Relaxed structures: Cd4Zn3S4Se3

One point defect at a time was put into Cd4Zn3S4Se3: Zn vacancy (next to 4 S); Cd vacancy (site 1 of 4); Zn interstitial. The perfect cell has 42 atoms. Its lattice was held, and the atoms relaxed.

Cd4Zn3S4Se3 (R3m), relaxed in r2SCAN:
{"group": "R3m", "cell": {"a": 4.079, "c": 70.57}, "sites": [["Cd", "3a", 0, 0, 0.1456], ["Cd", "3a", 0, 0, 0.5702], ["Cd", "3a", 0, 0, 0.7136], ["Cd", "3a", 0, 0, 0.998], ["S", "3a", 0, 0, 0.2498], ["S", "3a", 0, 0, 0.5341], ["S", "3a", 0, 0, 0.6778], ["S", "3a", 0, 0, 0.8252], ["Se", "3a", 0, 0, 0.1081], ["Se", "3a", 0, 0, 0.3958], ["Se", "3a", 0, 0, 0.9605], ["Zn", "3a", 0, 0, 0.2827], ["Zn", "3a", 0, 0, 0.4303], ["Zn", "3a", 0, 0, 0.8582]]}

Cd4Zn3S4Se3 (R3m), relaxed in PBEsol:
{"group": "R3m", "cell": {"a": 4.049, "c": 69.978}, "sites": [["Cd", "3a", 0, 0, 0.0019], ["Cd", "3a", 0, 0, 0.2865], ["Cd", "3a", 0, 0, 0.4299], ["Cd", "3a", 0, 0, 0.8543], ["S", "3a", 0, 0, 0.1748], ["S", "3a", 0, 0, 0.3222], ["S", "3a", 0, 0, 0.4659], ["S", "3a", 0, 0, 0.7503], ["Se", "3a", 0, 0, 0.0394], ["Se", "3a", 0, 0, 0.6043], ["Se", "3a", 0, 0, 0.8918], ["Zn", "3a", 0, 0, 0.1417], ["Zn", "3a", 0, 0, 0.5696], ["Zn", "3a", 0, 0, 0.7173]]}

A neutral Zn vacancy (next to 4 S) in Cd4Zn3S4Se3 (R3m), 42-atom cell, relaxed in r2SCAN:
41
Lattice="6.1186 -3.5326 0 6.1186 3.5326 0 -2.0395 1.1775 23.5233" pbc="T T T"
S 4.081 -2.353 0.791
S 2.039 1.175 0.791
S 6.116 1.179 0.798
Cd 4.081 -2.355 3.307
Cd 2.04 1.176 3.307
Cd 6.118 1.178 3.317
Se 2.043 -1.177 4.432
Se 6.12 -1.181 4.432
Se 4.076 2.357 4.431
Zn 2.04 -1.178 6.901
Zn 6.119 -1.178 6.901
Zn 4.079 2.355 6.901
Se 4.085 0.003 7.665
Se 8.153 0.003 7.665
Se 6.119 3.526 7.665
Cd 4.168 0.052 10.374
Cd 8.069 0.051 10.375
Cd 6.118 3.429 10.374
S 4.079 -2.355 11.123
S 2.039 1.177 11.123
S 6.119 1.177 11.403
Zn 4.079 -2.355 13.477
Zn 2.039 1.178 13.477
S 6.118 -1.441 14.146
S 2.268 -1.045 14.146
S 3.85 2.488 14.147
Cd 2.046 -1.174 16.621
Cd 6.119 -1.185 16.621
Cd 4.072 2.359 16.622
S 4.096 0.01 17.6
S 8.141 0.01 17.6
S 6.119 3.514 17.6
Zn 4.084 0.003 19.905
Zn 8.153 0.003 19.905
Zn 6.119 3.527 19.905
Se 4.079 -2.355 20.722
Se 2.04 1.178 20.722
Se 6.119 1.178 20.736
Cd 2.041 1.179 23.357
Cd 6.117 1.179 23.37
Cd 10.197 1.176 23.357

A neutral Zn vacancy (next to 4 S) in Cd4Zn3S4Se3 (R3m), 42-atom cell, relaxed in PBEsol:
41
Lattice="6.0732 -3.5063 0 6.0732 3.5063 0 -2.0244 1.1688 23.326" pbc="T T T"
S 4.05 -2.336 0.779
S 2.024 1.167 0.779
S 6.071 1.17 0.788
Cd 4.051 -2.337 3.273
Cd 2.025 1.167 3.273
Cd 6.073 1.169 3.286
Se 2.029 -1.168 4.395
Se 6.075 -1.173 4.395
Se 4.045 2.34 4.395
Zn 2.027 -1.169 6.852
Zn 6.075 -1.171 6.852
Zn 4.048 2.338 6.852
Se 4.057 0.003 7.617
Se 8.092 0.003 7.618
Se 6.074 3.498 7.617
Cd 4.147 0.056 10.303
Cd 8.001 0.056 10.305
Cd 6.073 3.393 10.303
S 4.049 -2.338 11.032
S 2.025 1.168 11.032
S 6.073 1.169 11.358
Zn 4.049 -2.337 13.378
Zn 2.024 1.168 13.378
S 6.073 -1.394 14.01
S 2.22 -1.056 14.01
S 3.852 2.451 14.011
Cd 2.031 -1.164 16.468
Cd 6.072 -1.177 16.468
Cd 4.04 2.343 16.469
S 4.064 0.01 17.436
S 8.08 0.01 17.436
S 6.072 3.488 17.436
Zn 4.052 0.003 19.729
Zn 8.092 0.003 19.73
Zn 6.072 3.502 19.729
Se 4.048 -2.337 20.545
Se 2.024 1.169 20.545
Se 6.072 1.169 20.558
Cd 2.026 1.17 23.161
Cd 6.07 1.17 23.173
Cd 10.121 1.167 23.161

A neutral Cd vacancy (site 1 of 4) in Cd4Zn3S4Se3 (R3m), 42-atom cell, spin-polarized, relaxed in r2SCAN:
41
Lattice="6.1186 -3.5326 0 6.1186 3.5326 0 -2.0395 1.1775 23.5233" pbc="T T T"
Cd 4.079 0 0.055
Cd 8.158 0 0.055
S 4.215 -2.434 0.696
S 1.902 1.099 0.696
S 6.118 1.336 0.696
Cd 4.095 -2.365 3.156
Cd 2.023 1.168 3.155
Cd 6.119 1.196 3.155
Se 2.051 -1.184 4.352
Se 6.119 -1.164 4.352
Se 4.067 2.348 4.352
Zn 2.044 -1.18 6.794
Zn 6.119 -1.173 6.794
Zn 4.075 2.353 6.794
Se 0 0 7.597
Se 4.079 0 7.61
Se 8.158 0 7.61
Cd -0.001 0 10.253
Cd 4.079 0 10.265
Cd 8.159 0 10.265
S 4.081 -2.356 11.197
S 2.038 1.176 11.194
S 6.119 1.18 11.194
Zn 4.08 -2.356 13.528
Zn 2.039 1.177 13.525
Zn 6.119 1.179 13.525
S 2.039 -1.177 14.202
S 6.12 -1.176 14.202
S 4.079 2.353 14.202
Cd 2.037 -1.176 16.755
Cd 6.122 -1.176 16.755
Cd 4.079 2.352 16.755
S -0.006 0.003 17.682
S 4.079 -0.007 17.682
S 8.165 0.003 17.682
Zn 0.059 -0.034 20.034
Zn 8.099 -0.034 20.034
Zn 4.079 0.068 20.034
Se 4.079 -2.355 20.644
Se 2.04 1.177 20.835
Se 6.119 1.177 20.835

A neutral Cd vacancy (site 1 of 4) in Cd4Zn3S4Se3 (R3m), 42-atom cell, spin-polarized, relaxed in PBEsol:
41
Lattice="6.0732 -3.5063 0 6.0732 3.5063 0 -2.0244 1.1688 23.326" pbc="T T T"
S 4.178 -2.412 0.675
S 1.893 1.094 0.675
S 6.072 1.32 0.675
Cd 4.051 -2.339 3.109
Cd 2.024 1.168 3.108
Cd 6.074 1.17 3.108
Se 2.026 -1.17 4.303
Se 6.074 -1.167 4.303
Se 4.048 2.336 4.303
Zn 2.028 -1.171 6.737
Zn 6.073 -1.165 6.737
Zn 4.045 2.335 6.737
Se 0 0 7.536
Se 4.049 0 7.545
Se 8.098 0 7.545
Cd 0 0 10.179
Cd 4.049 0 10.188
Cd 8.098 0 10.188
S 4.05 -2.338 11.099
S 2.023 1.168 11.097
S 6.073 1.17 11.097
Zn 4.049 -2.338 13.43
Zn 2.024 1.168 13.428
Zn 6.073 1.17 13.428
S 2.024 -1.168 14.083
S 6.074 -1.168 14.083
S 4.048 2.336 14.083
Cd 2.024 -1.168 16.628
Cd 6.073 -1.168 16.628
Cd 4.049 2.337 16.628
S -0.003 0.002 17.529
S 4.049 -0.004 17.529
S 8.101 0.002 17.529
Zn 4.049 -0.066 19.871
Zn -0.056 0.032 19.872
Zn 8.154 0.033 19.871
Se 2.025 1.169 20.615
Se 6.073 1.169 20.615
Se 4.049 -2.338 20.754
Cd 2.024 1.169 23.299
Cd 6.072 1.169 23.299

A neutral Zn interstitial in Cd4Zn3S4Se3 (R3m), 42-atom cell, relaxed in r2SCAN:
43
Lattice="6.1186 -3.5326 0 6.1186 3.5326 0 -2.0395 1.1775 23.5233" pbc="T T T"
S 4.078 -2.3 0.702
S 1.991 1.151 0.702
S 6.164 1.151 0.705
Zn 4.078 2.356 1.755
Cd 10.198 1.059 3.412
Cd 2.142 1.236 3.412
Cd 6.018 1.236 3.414
Se 2.041 -1.178 4.394
Se 6.119 -1.179 4.394
Se 4.08 2.354 4.831
Zn 2.041 -1.178 6.866
Zn 6.12 -1.178 6.866
Zn 4.081 2.354 7.198
Se 4.08 -0.06 7.725
Se 0.053 0.029 7.725
Se 8.109 0.029 7.724
Cd 0.034 0.02 10.347
Cd 4.079 -0.04 10.347
Cd 8.124 0.02 10.345
S 10.198 1.147 11.227
S 2.066 1.193 11.227
S 6.094 1.192 11.227
Zn 2.046 1.181 13.531
Zn 6.114 1.18 13.531
Zn 10.198 1.17 13.531
S 2.04 -1.176 14.15
S 6.118 -1.178 14.15
S 4.081 2.354 14.17
Cd 2.039 -1.171 16.668
Cd 6.113 -1.18 16.668
Cd 4.083 2.353 16.685
S 8.154 0.002 17.541
S 0.002 0.002 17.566
S 4.078 -0.003 17.566
Zn 8.156 0.002 19.839
Zn 0.001 0.001 19.87
Zn 4.079 -0.001 19.87
Se 2.04 1.189 20.621
Se 6.126 1.174 20.622
Se 10.188 1.172 20.621
Cd 2.039 1.189 23.235
Cd 6.126 1.173 23.237
Cd 10.188 1.173 23.235

A neutral Zn interstitial in Cd4Zn3S4Se3 (R3m), 42-atom cell, relaxed in PBEsol:
43
Lattice="6.0732 -3.5063 0 6.0732 3.5063 0 -2.0244 1.1688 23.326" pbc="T T T"
S 4.048 -2.244 0.716
S 1.943 1.123 0.716
S 6.152 1.123 0.718
Zn 4.048 2.338 1.736
Cd 10.122 1.096 3.347
Cd 2.087 1.205 3.347
Cd 6.011 1.205 3.348
Se 2.025 -1.169 4.364
Se 6.074 -1.169 4.364
Se 4.049 2.337 4.694
Zn 2.026 -1.169 6.815
Zn 6.074 -1.17 6.815
Zn 4.051 2.336 7.077
Se 0.042 0.023 7.648
Se 4.05 -0.048 7.648
Se 8.059 0.022 7.646
Cd 0.027 0.016 10.255
Cd 4.049 -0.032 10.255
Cd 8.071 0.016 10.253
S 10.122 1.144 11.125
S 2.046 1.181 11.125
S 6.053 1.18 11.125
Zn 2.029 1.172 13.424
Zn 6.07 1.171 13.424
Zn 10.122 1.163 13.424
S 2.025 -1.167 14.034
S 6.072 -1.17 14.034
S 4.051 2.336 14.05
Cd 2.023 -1.158 16.535
Cd 6.063 -1.173 16.535
Cd 4.056 2.333 16.55
S 0.001 0.002 17.43
S 4.048 -0.002 17.43
S 8.094 0.002 17.389
Zn 0 0.001 19.728
Zn 4.048 -0.001 19.728
Zn 8.095 0.001 19.675
Se 2.025 1.185 20.471
Se 6.085 1.162 20.471
Se 10.108 1.161 20.471
Cd 6.118 1.143 23.069
Cd 10.075 1.142 23.069
Cd 2.024 1.223 23.069
